Relaxed structures from a DFT study of Ru on Ta's site in LiTaO3 (R3c)

They can include metastable forms and reference structures, such as a clean host or a free molecule. Learned potentials proposed many of the starting structures, and made any amorphous part.

A periodic cell (16 Li, 48 O, 1 Ru and 15 Ta atoms, charge -3), relaxed in HSE06:
80
Lattice="5.1374 -8.8982 0 -5.1374 -8.8982 0 -5.1374 -2.9661 -9.201" pbc="T T T"
Li -2.585 -7.453 -9.198
Li -7.659 -7.416 -9.194
Li 0.002 -11.863 -8.998
Ta -5.139 -14.831 -8.471
Ta -7.704 -10.372 -8.495
Ta -2.583 -10.389 -8.486
Ta -5.121 -5.94 -8.497
O -4.123 -19.476 -7.542
O -4.152 -16.151 -7.509
O -1.653 -15.057 -7.523
O -6.774 -15.02 -7.512
O -4.481 -13.31 -7.516
O -6.684 -11.698 -7.518
O -1.625 -11.633 -7.534
O -4.236 -10.582 -7.517
O -7.049 -8.832 -7.519
O -1.93 -8.834 -7.528
O -4.123 -7.28 -7.518
O -4.537 -4.492 -7.533
Li -5.139 -8.898 -6.912
Li -2.418 -13.3 -6.839
Li -0.02 -9.044 -6.838
Li -2.689 -4.354 -6.825
Ru 0.003 -11.864 -6.299
Ta -2.567 -16.312 -6.193
Ta -5.135 -11.873 -6.188
Ta -2.569 -7.415 -6.189
O -3.549 -17.616 -5.211
O -3.228 -14.808 -5.215
O -6.104 -13.188 -5.211
O -3.519 -12.059 -5.204
O -5.774 -10.335 -5.216
O -3.564 -8.733 -5.211
O -6.063 -7.618 -5.211
O -0.937 -7.599 -5.213
O -3.202 -5.909 -5.218
O -1.071 -13.192 -5.135
O -0.612 -10.276 -5.133
O -3.434 -3.224 -5.143
Li 0.02 -14.758 -4.628
Li -2.513 -10.425 -4.618
Li 2.505 -10.402 -4.635
Li -0.001 -5.93 -4.503
Ta -2.487 -13.365 -3.941
Ta -0.048 -8.961 -3.942
Ta -5.14 -8.899 -3.881
Ta -2.598 -4.37 -3.934
O -1.627 -17.992 -2.908
O -1.566 -14.687 -2.873
O -4.216 -13.557 -2.93
O 0.935 -13.574 -2.897
O -1.955 -11.815 -2.89
O -4.151 -10.207 -2.905
O 1.023 -10.2 -2.891
O -1.659 -9.098 -2.878
O -4.49 -7.383 -2.913
O 0.644 -7.368 -2.927
O -1.559 -5.772 -2.937
O -1.902 -2.912 -2.877
Li 0 -11.866 -2.353
Li -2.526 -7.373 -2.273
Li 2.515 -7.4 -2.262
Li 0.018 -3.014 -2.275
Ta 0.004 -5.932 -1.667
Ta 0 -14.839 -1.585
Ta -2.563 -10.378 -1.592
Ta 2.57 -10.386 -1.587
O -0.982 -16.14 -0.605
O -0.622 -13.304 -0.609
O -3.566 -11.702 -0.619
O 1.568 -11.687 -0.604
O -0.933 -10.595 -0.604
O -3.204 -8.867 -0.608
O 1.932 -8.849 -0.626
O -0.993 -7.248 -0.64
O -3.487 -6.133 -0.625
O 1.64 -6.138 -0.64
O -0.642 -4.416 -0.639
O -0.939 -1.688 -0.606
Li -0.015 -8.861 -0.002

A periodic cell (16 Li, 48 O, 1 Ru and 15 Ta atoms, charge +2, net moment 1 μB), relaxed in DD-RSH-CAM:
80
Lattice="5.1374 -8.8982 0 -5.1374 -8.8982 0 -5.1374 -2.9661 -9.201" pbc="T T T"
Li -7.683 -16.287 -9.171
Li -2.627 -16.315 -9.174
Li -5.105 -11.895 -9.164
Ta -5.148 -14.825 -8.497
Ta -7.68 -10.38 -8.495
Ta -2.544 -10.414 -8.457
Ta -5.148 -5.958 -8.5
O -4.22 -19.499 -7.471
O -4.088 -16.076 -7.517
O -6.752 -15.096 -7.515
O -1.589 -15.006 -7.468
O -4.56 -13.288 -7.529
O -6.715 -11.658 -7.492
O -1.512 -11.708 -7.496
O -4.175 -10.634 -7.502
O -1.922 -8.897 -7.483
O -7.114 -8.84 -7.515
O -4.112 -7.212 -7.51
O -4.476 -4.378 -7.504
Li -5.085 -17.682 -6.982
Li -2.677 -13.347 -6.987
Li -7.65 -13.398 -6.903
Li -5.134 -8.912 -6.857
Ru 0.115 -11.898 -6.362
Ta -2.546 -16.31 -6.18
Ta -5.142 -11.856 -6.179
Ta -2.577 -7.451 -6.189
O -3.577 -3.169 -5.289
O -3.61 -17.573 -5.216
O -3.124 -14.739 -5.212
O -0.837 -13.188 -5.207
O -6.173 -13.148 -5.213
O -3.506 -12.131 -5.216
O -0.659 -10.501 -5.189
O -5.744 -10.333 -5.218
O -3.59 -8.717 -5.215
O -6.075 -7.651 -5.213
O -0.929 -7.722 -5.218
O -3.136 -5.903 -5.214
Li -5.155 -14.823 -4.7
Li 2.57 -10.331 -4.553
Li -2.659 -10.415 -4.539
Li -5.052 -6.035 -4.532
Ta -5.146 -8.905 -3.878
Ta -2.548 -4.497 -3.858
Ta -2.674 -13.354 -3.815
Ta 0.04 -8.793 -3.814
O 0.921 -13.583 -2.956
O -1.939 -11.809 -2.967
O -1.634 -18.037 -2.923
O -1.584 -14.611 -2.904
O -4.11 -10.184 -2.916
O 1.002 -10.183 -2.946
O -1.599 -9.114 -2.914
O -4.543 -7.36 -2.93
O 0.652 -7.324 -2.867
O -1.561 -5.741 -2.872
O -1.986 -2.921 -2.946
O -4.237 -13.537 -2.847
Li -2.508 -16.328 -2.263
Li 0.005 -11.868 -2.294
Li -2.618 -7.436 -2.296
Li -0.037 -2.897 -2.293
Ta -0.014 -14.821 -1.585
Ta -2.557 -10.377 -1.583
Ta 2.56 -10.395 -1.588
Ta 0.006 -5.924 -1.501
O -1.031 -16.118 -0.628
O -0.611 -13.295 -0.622
O -3.577 -11.654 -0.602
O 1.548 -11.673 -0.626
O -0.942 -10.606 -0.618
O 1.976 -8.863 -0.607
O -3.172 -8.845 -0.619
O -1.006 -7.228 -0.57
O -3.54 -6.176 -0.593
O 1.608 -6.146 -0.553
O -0.64 -4.403 -0.559
O -0.941 -1.731 -0.63
Li -5.154 -8.897 -0.116

A periodic cell (16 Li, 48 O, 1 Ru and 15 Ta atoms, net moment 3 μB), relaxed in DD-RSH-CAM:
80
Lattice="5.1374 -8.8982 0 -5.1374 -8.8982 0 -5.1374 -2.9661 -9.201" pbc="T T T"
Li -5.132 -11.862 -9.192
Li -7.696 -7.419 -9.189
Li -2.566 -7.415 -9.19
Li 0.006 -11.863 -9.144
Ta -5.137 -14.833 -8.481
Ta -7.713 -10.388 -8.475
Ta -2.561 -10.389 -8.473
Ta -5.138 -5.925 -8.474
O -4.186 -19.538 -7.476
O -4.126 -16.119 -7.506
O -6.759 -15.06 -7.513
O -1.624 -15.062 -7.517
O -4.523 -13.306 -7.514
O -6.692 -11.671 -7.512
O -1.536 -11.652 -7.472
O -4.188 -10.615 -7.513
O -7.096 -8.856 -7.516
O -1.954 -8.854 -7.518
O -4.124 -7.217 -7.509
O -4.549 -4.4 -7.476
Li -2.533 -13.336 -6.88
Li -5.137 -8.901 -6.887
Li -0.001 -8.935 -6.879
Li -2.597 -4.432 -6.88
Ta -2.563 -16.319 -6.186
Ta -5.136 -11.865 -6.185
Ru 0.003 -11.868 -6.22
Ta -2.568 -7.422 -6.186
O -3.578 -17.601 -5.211
O -3.155 -14.777 -5.222
O -6.166 -13.142 -5.217
O -0.98 -13.108 -5.223
O -3.516 -12.096 -5.208
O -0.584 -10.388 -5.226
O -5.743 -10.335 -5.221
O -3.579 -8.707 -5.214
O -0.944 -7.666 -5.216
O -6.078 -7.645 -5.214
O -3.171 -5.89 -5.217
O -3.569 -3.191 -5.223
Li -2.553 -10.402 -4.62
Li 2.555 -10.379 -4.613
Li -5.122 -5.913 -4.626
Li 0.008 -5.935 -4.58
Ta -2.556 -13.338 -3.888
Ta -5.137 -8.9 -3.879
Ta 0.001 -8.917 -3.888
Ta -2.585 -4.448 -3.887
O -1.623 -18.024 -2.913
O -1.549 -14.634 -2.92
O -4.178 -13.583 -2.916
O 0.945 -13.581 -2.91
O -1.958 -11.819 -2.911
O -4.127 -10.189 -2.907
O 1.016 -10.185 -2.904
O -1.624 -9.136 -2.924
O -4.521 -7.374 -2.913
O 0.603 -7.38 -2.919
O -1.558 -5.723 -2.911
O -1.963 -2.916 -2.93
Li 0.001 -11.867 -2.3
Li -2.561 -7.413 -2.296
Li 2.56 -7.417 -2.305
Li 0.005 -2.977 -2.302
Ta -0.002 -14.837 -1.581
Ta -2.566 -10.381 -1.581
Ta 2.575 -10.389 -1.58
Ta 0.004 -5.936 -1.578
O -1.009 -16.123 -0.605
O -0.607 -13.305 -0.618
O -3.577 -11.659 -0.595
O 1.562 -11.672 -0.612
O -0.943 -10.609 -0.611
O -3.176 -8.853 -0.612
O 1.974 -8.861 -0.603
O -1.017 -7.217 -0.609
O -3.523 -6.168 -0.595
O 1.624 -6.17 -0.606
O -0.599 -4.402 -0.614
O -0.94 -1.712 -0.606

A periodic cell (16 Li, 48 O, 1 Ru and 15 Ta atoms, charge -1, net moment 2 μB), relaxed in DD-RSH-CAM:
80
Lattice="5.1374 -8.8982 0 -5.1374 -8.8982 0 -5.1374 -2.9661 -9.201" pbc="T T T"
Li -7.674 -7.417 -9.192
Li -2.576 -7.425 -9.198
Li 0.021 -11.868 -9.117
Ta -5.137 -14.834 -8.476
Ta -7.708 -10.377 -8.485
Ta -2.557 -10.386 -8.474
Ta -5.132 -5.933 -8.481
O -4.168 -19.505 -7.51
O -4.134 -16.127 -7.506
O -6.762 -15.053 -7.513
O -1.632 -15.068 -7.524
O -4.517 -13.309 -7.51
O -6.684 -11.666 -7.518
O -1.526 -11.648 -7.477
O -4.182 -10.614 -7.51
O -1.951 -8.851 -7.517
O -7.083 -8.849 -7.517
O -4.122 -7.237 -7.515
O -4.538 -4.439 -7.5
Li -2.497 -13.336 -6.859
Li -0.003 -8.96 -6.854
Li -5.137 -8.901 -6.896
Li -2.615 -4.411 -6.882
Ru 0.025 -11.861 -6.254
Ta -2.567 -16.317 -6.185
Ta -5.135 -11.869 -6.182
Ta -2.568 -7.416 -6.182
O -3.566 -17.6 -5.206
O -3.179 -14.791 -5.221
O -6.164 -13.146 -5.221
O -1.032 -13.141 -5.172
O -3.528 -12.086 -5.2
O -5.748 -10.333 -5.222
O -0.604 -10.32 -5.178
O -3.575 -8.707 -5.212
O -6.077 -7.639 -5.212
O -0.95 -7.632 -5.212
O -3.188 -5.891 -5.22
O -3.557 -3.199 -5.213
Li -0.001 -14.793 -4.636
Li -2.534 -10.406 -4.612
Li 2.539 -10.386 -4.621
Li 0.011 -5.931 -4.551
Ta -2.503 -13.344 -3.918
Ta -0.03 -8.959 -3.92
Ta -5.137 -8.899 -3.879
Ta -2.6 -4.432 -3.901
O -1.622 -18.019 -2.911
O -1.553 -14.653 -2.896
O -4.181 -13.589 -2.923
O 0.938 -13.578 -2.906
O -1.966 -11.821 -2.889
O -4.134 -10.189 -2.906
O 1.018 -10.183 -2.893
O -1.638 -9.125 -2.898
O -4.516 -7.377 -2.912
O 0.594 -7.378 -2.925
O -1.57 -5.717 -2.924
O -1.961 -2.915 -2.927
Li -0.005 -11.864 -2.306
Li -2.547 -7.403 -2.285
Li 2.535 -7.417 -2.303
Li 0.013 -3.001 -2.3
Ta -0.003 -14.84 -1.581
Ta -2.565 -10.379 -1.583
Ta 2.575 -10.389 -1.581
Ta 0.02 -5.937 -1.622
O -0.997 -16.128 -0.597
O -0.607 -13.307 -0.613
O -3.577 -11.668 -0.601
O 1.563 -11.673 -0.609
O -0.943 -10.608 -0.604
O -3.181 -8.856 -0.61
O 1.976 -8.863 -0.598
O -1.014 -7.216 -0.624
O -3.512 -6.156 -0.61
O 1.632 -6.179 -0.609
O -0.6 -4.409 -0.629
O -0.942 -1.713 -0.609
Li -0.001 -8.88 0

A periodic cell (16 Li, 48 O, 1 Ru and 15 Ta atoms, charge -2, net moment 1 μB), relaxed in DD-RSH-CAM:
80
Lattice="5.1374 -8.8982 0 -5.1374 -8.8982 0 -5.1374 -2.9661 -9.201" pbc="T T T"
Li -7.662 -7.409 -9.198
Li -2.581 -7.441 -9.197
Li 0.012 -11.868 -9.069
Ta -5.138 -14.83 -8.475
Ta -7.707 -10.375 -8.488
Ta -2.57 -10.384 -8.481
Ta -5.122 -5.932 -8.486
O -4.157 -19.499 -7.535
O -4.137 -16.123 -7.503
O -1.629 -15.07 -7.519
O -6.762 -15.043 -7.51
O -4.512 -13.305 -7.513
O -6.683 -11.666 -7.512
O -1.577 -11.644 -7.519
O -4.2 -10.598 -7.513
O -7.08 -8.847 -7.513
O -1.95 -8.843 -7.518
O -4.123 -7.249 -7.513
O -4.521 -4.462 -7.526
Li -2.45 -13.324 -6.859
Li -5.137 -8.897 -6.911
Li -0.02 -9.008 -6.843
Li -2.651 -4.377 -6.842
Ru 0.007 -11.861 -6.266
Ta -2.571 -16.314 -6.186
Ta -5.13 -11.87 -6.182
Ta -2.566 -7.409 -6.183
O -3.561 -17.601 -5.204
O -3.191 -14.797 -5.217
O -6.125 -13.158 -5.213
O -1.055 -13.169 -5.161
O -3.522 -12.07 -5.201
O -5.747 -10.332 -5.216
O -3.569 -8.706 -5.206
O -6.077 -7.633 -5.209
O -0.948 -7.614 -5.206
O -3.189 -5.9 -5.215
O -3.465 -3.215 -5.171
O -0.613 -10.281 -5.144
Li 0.011 -14.777 -4.651
Li -2.521 -10.406 -4.629
Li 2.522 -10.394 -4.632
Li 0.001 -5.93 -4.527
Ta -2.492 -13.346 -3.926
Ta -0.041 -8.96 -3.927
Ta -5.137 -8.897 -3.883
Ta -2.606 -4.381 -3.922
O -1.618 -18.008 -2.909
O -1.555 -14.652 -2.882
O -4.184 -13.572 -2.926
O 0.945 -13.573 -2.897
O -1.956 -11.812 -2.894
O -4.138 -10.187 -2.902
O 1.021 -10.18 -2.885
O -1.639 -9.107 -2.876
O -4.511 -7.378 -2.909
O 0.613 -7.361 -2.924
O -1.555 -5.728 -2.932
O -1.934 -2.911 -2.888
Li 0.001 -11.858 -2.327
Li -2.535 -7.377 -2.293
Li 2.519 -7.406 -2.289
Li 0.016 -3.004 -2.286
Ta 0 -14.834 -1.583
Ta -2.565 -10.377 -1.586
Ta 2.575 -10.383 -1.583
Ta 0.007 -5.929 -1.648
O -0.998 -16.116 -0.601
O -0.606 -13.303 -0.607
O -3.573 -11.681 -0.615
O 1.566 -11.666 -0.6
O -0.944 -10.604 -0.6
O -3.181 -8.864 -0.603
O 1.961 -8.852 -0.614
O -1.013 -7.219 -0.629
O 1.625 -6.161 -0.622
O -3.506 -6.148 -0.615
O -0.611 -4.406 -0.633
O -0.944 -1.704 -0.602
Li -0.006 -8.866 -0.008

A periodic cell (16 Li, 48 O, 1 Ru and 15 Ta atoms, charge -3), relaxed in DD-RSH-CAM:
80
Lattice="5.1374 -8.8982 0 -5.1374 -8.8982 0 -5.1374 -2.9661 -9.201" pbc="T T T"
Li 0.005 -11.863 -8.953
Ta -5.14 -14.834 -8.476
Ta -7.706 -10.365 -8.484
Ta -2.585 -10.394 -8.48
Ta -5.116 -5.94 -8.484
O -4.143 -19.454 -7.567
O -1.631 -11.66 -7.562
O -4.497 -4.48 -7.565
O -4.126 -16.122 -7.511
O -6.759 -15.059 -7.514
O -1.621 -15.062 -7.507
O -4.522 -13.305 -7.519
O -6.691 -11.668 -7.503
O -4.227 -10.595 -7.517
O -1.955 -8.855 -7.513
O -7.06 -8.831 -7.522
O -4.12 -7.263 -7.515
Li -5.138 -8.902 -6.93
Li -2.372 -13.29 -6.826
Li -0.039 -9.094 -6.827
Li -2.721 -4.316 -6.813
Ru 0.003 -11.863 -6.298
Ta -2.582 -16.313 -6.184
Ta -5.129 -11.885 -6.183
Ta -2.557 -7.407 -6.184
O -3.563 -17.614 -5.216
O -3.214 -14.817 -5.205
O -6.101 -13.174 -5.2
O -3.512 -12.075 -5.214
O -5.746 -10.343 -5.212
O -3.57 -8.705 -5.205
O -6.084 -7.639 -5.206
O -0.951 -7.601 -5.199
O -3.19 -5.897 -5.221
O -1.069 -13.23 -5.133
O -0.646 -10.252 -5.135
O -3.407 -3.209 -5.139
Li 0.019 -14.751 -4.662
Li -2.504 -10.434 -4.656
Li 2.498 -10.411 -4.67
Li 0.001 -5.932 -4.493
Ta -2.48 -13.357 -3.929
Ta -0.048 -8.971 -3.929
Ta -5.139 -8.901 -3.892
Ta -2.606 -4.369 -3.926
O -1.615 -18.014 -2.906
O -1.575 -14.665 -2.853
O -4.207 -13.573 -2.93
O 0.933 -13.577 -2.905
O -1.953 -11.809 -2.905
O -4.137 -10.186 -2.905
O 1.022 -10.198 -2.9
O -1.637 -9.1 -2.856
O -4.517 -7.38 -2.913
O 0.624 -7.362 -2.929
O -1.551 -5.754 -2.928
O -1.917 -2.925 -2.858
Li -0.001 -11.869 -2.372
Li -2.515 -7.366 -2.278
Li 2.496 -7.397 -2.271
Li 0.021 -3.036 -2.281
Ta 0.004 -5.931 -1.665
Ta 0 -14.846 -1.581
Ta -2.574 -10.378 -1.583
Ta 2.581 -10.382 -1.583
O -0.989 -16.118 -0.593
O -0.599 -13.307 -0.609
O -3.577 -11.699 -0.637
O 1.56 -11.664 -0.601
O -0.949 -10.614 -0.601
O -3.181 -8.873 -0.598
O 1.939 -8.841 -0.643
O -1.006 -7.229 -0.637
O 1.629 -6.156 -0.636
O -3.487 -6.146 -0.639
O -0.617 -4.408 -0.639
O -0.957 -1.7 -0.591
Li -0.026 -8.853 -0.016
Li 2.547 -4.503 -0.011
Li -2.506 -4.449 -0.01

A periodic cell (16 Li, 48 O and 16 Ta atoms), relaxed in DD-RSH-CAM:
80
Lattice="5.1374 -8.8982 0 -5.1374 -8.8982 0 -5.1374 -2.9661 -9.201" pbc="T T T"
Li -5.143 -11.86 -9.19
Li -0.002 -11.873 -9.175
Li -7.689 -7.42 -9.189
Li -2.577 -7.437 -9.19
Ta -5.144 -14.836 -8.474
Ta -7.711 -10.388 -8.484
Ta -2.577 -10.39 -8.481
Ta -5.141 -5.938 -8.48
O -4.196 -19.515 -7.518
O -4.135 -16.121 -7.499
O -6.764 -15.057 -7.506
O -1.627 -15.072 -7.52
O -4.527 -13.309 -7.509
O -6.692 -11.669 -7.512
O -1.558 -11.672 -7.513
O -4.198 -10.614 -7.515
O -7.099 -8.856 -7.518
O -1.968 -8.852 -7.524
O -4.129 -7.226 -7.51
O -4.529 -4.405 -7.521
Li -2.576 -13.362 -6.876
Li -5.143 -8.906 -6.893
Li -0.01 -8.906 -6.873
Li -2.571 -4.457 -6.876
Ta -2.571 -16.324 -6.179
Ta -5.139 -11.873 -6.176
Ta -0.003 -11.871 -6.185
Ta -2.571 -7.425 -6.178
O -3.582 -17.611 -5.21
O -3.174 -14.786 -5.219
O -6.155 -13.155 -5.21
O -1.015 -13.157 -5.217
O -3.514 -12.095 -5.207
O -5.744 -10.338 -5.217
O -0.609 -10.339 -5.225
O -3.582 -8.707 -5.209
O -0.946 -7.652 -5.213
O -6.085 -7.65 -5.21
O -3.18 -5.888 -5.217
O -3.517 -3.201 -5.217
Li -0.006 -14.835 -4.573
Li -2.563 -10.389 -4.574
Li 2.568 -10.396 -4.572
Li 0 -5.939 -4.606
Ta -2.574 -13.354 -3.878
Ta -5.143 -8.903 -3.873
Ta -0.006 -8.905 -3.875
Ta -2.577 -4.458 -3.878
O -1.628 -18.032 -2.912
O -1.556 -14.634 -2.91
O -4.2 -13.583 -2.914
O 0.939 -13.578 -2.916
O -1.96 -11.822 -2.919
O -4.126 -10.187 -2.907
O 1.008 -10.194 -2.909
O -1.625 -9.137 -2.915
O -4.532 -7.37 -2.917
O 0.613 -7.374 -2.919
O -1.558 -5.746 -2.911
O -1.968 -2.922 -2.92
Li -0.005 -11.873 -2.293
Li -2.567 -7.423 -2.275
Li 2.553 -7.419 -2.273
Li -0.008 -2.985 -2.271
Ta -0.001 -14.838 -1.577
Ta -2.571 -10.39 -1.579
Ta 2.566 -10.393 -1.578
Ta -0.004 -5.939 -1.582
O -1.015 -16.121 -0.611
O -0.607 -13.305 -0.614
O -3.582 -11.679 -0.613
O 1.556 -11.673 -0.606
O -0.948 -10.615 -0.607
O -3.176 -8.857 -0.618
O 1.958 -8.856 -0.619
O -1.016 -7.227 -0.614
O -3.515 -6.164 -0.612
O 1.622 -6.167 -0.615
O -0.612 -4.405 -0.624
O -0.947 -1.719 -0.613

A periodic cell (16 Li, 48 O, 1 Ru and 15 Ta atoms, charge +3), relaxed in HSE06:
80
Lattice="5.1374 -8.8982 0 -5.1374 -8.8982 0 -5.1374 -2.9661 -9.201" pbc="T T T"
Li -7.673 -16.229 -9.164
Li -2.637 -16.359 -9.15
Li -5.13 -11.908 -9.15
Ta -5.187 -6.03 -8.552
Ta -5.13 -14.834 -8.503
Ta -7.763 -10.405 -8.452
Ta -2.603 -10.293 -8.536
O -4.25 -19.525 -7.519
O -4.11 -16.11 -7.503
O -6.747 -15.089 -7.504
O -1.614 -15.022 -7.476
O -4.553 -13.307 -7.499
O -6.735 -11.692 -7.478
O -4.164 -10.622 -7.493
O -7.101 -8.857 -7.507
O -1.909 -8.882 -7.466
O -4.115 -7.226 -7.512
O -4.522 -4.396 -7.478
O -1.449 -11.64 -7.374
Li -5.086 -17.741 -7.011
Li -7.598 -13.424 -6.935
Li -2.677 -13.421 -6.867
Li -5.15 -8.906 -6.843
Ru -0.026 -12.028 -6.326
Ta -2.544 -16.344 -6.181
Ta -5.157 -11.839 -6.186
Ta -2.586 -7.43 -6.176
O 1.376 -11.885 -5.351
O -0.919 -13.169 -5.316
O -3.615 -17.618 -5.214
O -3.168 -14.771 -5.213
O -6.22 -13.144 -5.211
O -3.515 -12.14 -5.219
O -0.753 -10.482 -5.172
O -5.761 -10.326 -5.212
O -3.587 -8.711 -5.208
O -0.933 -7.674 -5.198
O -6.071 -7.643 -5.196
O -3.176 -5.83 -5.241
Li -5.13 -14.831 -5.127
Li -2.541 -19.178 -4.512
Li -2.689 -10.411 -4.544
Li -5.08 -6.017 -4.521
Ta -5.137 -8.901 -3.862
Ta -2.699 -13.376 -3.818
Ta 0.035 -8.81 -3.822
Ta -2.491 -4.571 -3.799
O 0.922 -13.557 -2.978
O -1.933 -11.82 -2.975
O -1.634 -18.035 -2.902
O -1.57 -14.636 -2.93
O -4.116 -10.206 -2.917
O 1.01 -10.2 -2.928
O -1.605 -9.118 -2.916
O -4.515 -7.362 -2.915
O -1.973 -2.944 -2.95
O -4.25 -13.53 -2.832
O 0.694 -7.367 -2.824
O -1.592 -5.837 -2.825
Li -2.476 -16.338 -2.325
Li -0.006 -11.871 -2.342
Li -5.16 -11.806 -2.347
Li -2.632 -7.505 -2.232
Ta -0.001 -14.81 -1.593
Ta -2.542 -10.401 -1.593
Ta 2.553 -10.403 -1.575
Ta -0.018 -5.998 -1.519
O -1.02 -16.131 -0.62
O -0.631 -13.299 -0.626
O -3.577 -11.663 -0.585
O 1.573 -11.711 -0.613
O -0.921 -10.608 -0.62
O -3.16 -8.844 -0.645
O -3.522 -6.161 -0.601
O -0.676 -4.438 -0.579
O -0.929 -1.708 -0.605
O 1.989 -8.875 -0.546
O -0.969 -7.257 -0.547
O 1.643 -6.097 -0.54
Li -5.099 -8.893 -0.265

A periodic cell (16 Li, 48 O, 1 Ru and 15 Ta atoms, charge +2, net moment 1 μB), relaxed in HSE06:
80
Lattice="5.1374 -8.8982 0 -5.1374 -8.8982 0 -5.1374 -2.9661 -9.201" pbc="T T T"
Li -7.685 -16.286 -9.171
Li -2.615 -16.328 -9.164
Li -5.105 -11.897 -9.158
Ta -5.142 -14.828 -8.493
Ta -7.72 -10.401 -8.476
Ta -2.552 -10.391 -8.466
Ta -5.148 -5.925 -8.483
O -4.236 -19.552 -7.453
O -4.112 -16.112 -7.516
O -6.762 -15.067 -7.522
O -1.62 -15.018 -7.489
O -4.528 -13.289 -7.529
O -6.728 -11.687 -7.48
O -1.51 -11.672 -7.466
O -4.19 -10.611 -7.509
O -7.108 -8.859 -7.513
O -1.919 -8.87 -7.496
O -4.121 -7.21 -7.505
O -4.525 -4.365 -7.469
Li -5.106 -17.734 -6.951
Li -2.624 -13.346 -6.965
Li -7.684 -13.389 -6.905
Li -5.139 -8.905 -6.861
Ta -2.552 -16.318 -6.184
Ta -5.141 -11.857 -6.183
Ru 0.018 -11.889 -6.205
Ta -2.574 -7.431 -6.189
O -0.877 -13.098 -5.29
O -0.621 -10.474 -5.272
O -3.62 -3.127 -5.266
O -3.596 -17.609 -5.222
O -3.153 -14.756 -5.213
O -6.169 -13.16 -5.206
O -3.487 -12.113 -5.225
O -5.752 -10.334 -5.218
O -3.576 -8.716 -5.217
O -0.924 -7.672 -5.214
O -6.066 -7.64 -5.219
O -3.165 -5.858 -5.234
Li -5.14 -14.831 -4.705
Li -2.621 -10.41 -4.56
Li -5.073 -6 -4.558
Li -2.549 -19.22 -4.538
Ta -5.138 -8.9 -3.872
Ta -2.671 -13.359 -3.831
Ta 0.036 -8.821 -3.842
Ta -2.512 -4.523 -3.835
O 0.923 -13.558 -2.973
O -1.933 -11.813 -2.968
O 1.013 -10.206 -2.952
O -1.633 -18.017 -2.915
O -1.562 -14.628 -2.941
O -4.239 -13.543 -2.865
O -4.119 -10.202 -2.916
O -1.614 -9.128 -2.945
O -4.509 -7.359 -2.926
O 0.653 -7.354 -2.871
O -1.568 -5.789 -2.863
O -1.953 -2.926 -2.948
Li -2.515 -16.324 -2.258
Li 0.001 -11.863 -2.318
Li -2.6 -7.462 -2.285
Li -0.023 -2.911 -2.28
Ta -0.005 -14.822 -1.59
Ta -2.555 -10.39 -1.587
Ta 2.56 -10.393 -1.585
Ta 0.004 -5.943 -1.49
O -1.012 -16.129 -0.624
O -0.623 -13.293 -0.635
O -3.571 -11.669 -0.601
O 1.567 -11.693 -0.625
O -0.925 -10.595 -0.627
O 1.966 -8.859 -0.601
O -3.185 -8.848 -0.625
O -0.998 -7.25 -0.558
O -3.524 -6.161 -0.593
O 1.641 -6.132 -0.569
O -0.64 -4.409 -0.57
O -0.93 -1.706 -0.621
Li -5.144 -8.902 -0.08

A periodic cell (16 Li, 48 O, 1 Ru and 15 Ta atoms, charge +1, net moment 2 μB), relaxed in HSE06:
80
Lattice="5.1374 -8.8982 0 -5.1374 -8.8982 0 -5.1374 -2.9661 -9.201" pbc="T T T"
Li -7.689 -16.285 -9.17
Li -2.57 -16.319 -9.167
Li -10.254 -11.864 -9.185
Li -5.121 -11.881 -9.178
Ta -5.129 -14.837 -8.488
Ta -7.725 -10.387 -8.468
Ta -2.552 -10.388 -8.481
Ta -5.141 -5.913 -8.462
O -4.205 -19.511 -7.477
O -4.125 -16.132 -7.515
O -6.771 -15.064 -7.531
O -1.638 -15.039 -7.517
O -4.521 -13.303 -7.519
O -6.719 -11.69 -7.501
O -1.503 -11.679 -7.473
O -4.184 -10.619 -7.52
O -1.933 -8.867 -7.505
O -7.08 -8.847 -7.52
O -4.129 -7.225 -7.508
O -4.54 -4.385 -7.467
Li -7.694 -13.401 -6.971
Li -2.565 -13.348 -6.876
Li -5.138 -8.903 -6.873
Li 0.011 -8.907 -6.879
Ta -2.557 -16.321 -6.187
Ta -5.141 -11.861 -6.187
Ru -0.01 -11.842 -6.19
Ta -2.569 -7.431 -6.19
O -3.628 -3.119 -5.251
O -3.592 -17.613 -5.222
O -3.16 -14.764 -5.228
O -6.185 -13.152 -5.218
O -0.962 -13.09 -5.221
O -3.512 -12.093 -5.212
O -0.645 -10.417 -5.25
O -5.757 -10.325 -5.235
O -3.573 -8.719 -5.215
O -0.93 -7.653 -5.215
O -6.068 -7.63 -5.217
O -3.179 -5.865 -5.239
Li -2.551 -19.22 -4.565
Li -5.1 -14.84 -4.617
Li -2.595 -10.398 -4.558
Li -5.119 -5.922 -4.602
Ta -2.6 -13.345 -3.866
Ta -5.132 -8.898 -3.878
Ta 0.014 -8.863 -3.86
Ta -2.533 -4.519 -3.851
O 0.93 -13.564 -2.952
O -1.956 -2.932 -2.95
O -1.641 -18.026 -2.934
O -1.556 -14.643 -2.932
O -4.212 -13.573 -2.906
O -1.949 -11.815 -2.921
O -4.13 -10.203 -2.913
O 1.007 -10.216 -2.948
O -1.63 -9.125 -2.937
O -4.507 -7.368 -2.918
O 0.64 -7.375 -2.898
O -1.565 -5.781 -2.884
Li -2.541 -16.33 -2.297
Li -0.004 -11.872 -2.303
Li -2.587 -7.457 -2.25
Li -0.005 -2.956 -2.276
Ta 0.002 -14.829 -1.586
Ta -2.561 -10.386 -1.578
Ta 2.575 -10.397 -1.589
Ta 0.011 -5.935 -1.522
O -0.998 -16.137 -0.614
O -0.622 -13.295 -0.636
O -3.574 -11.665 -0.591
O 1.566 -11.692 -0.625
O -0.929 -10.592 -0.618
O 1.967 -8.861 -0.615
O -3.184 -8.838 -0.627
O -0.99 -7.239 -0.584
O -3.508 -6.15 -0.608
O 1.651 -6.146 -0.585
O -0.62 -4.402 -0.605
O -0.931 -1.703 -0.62
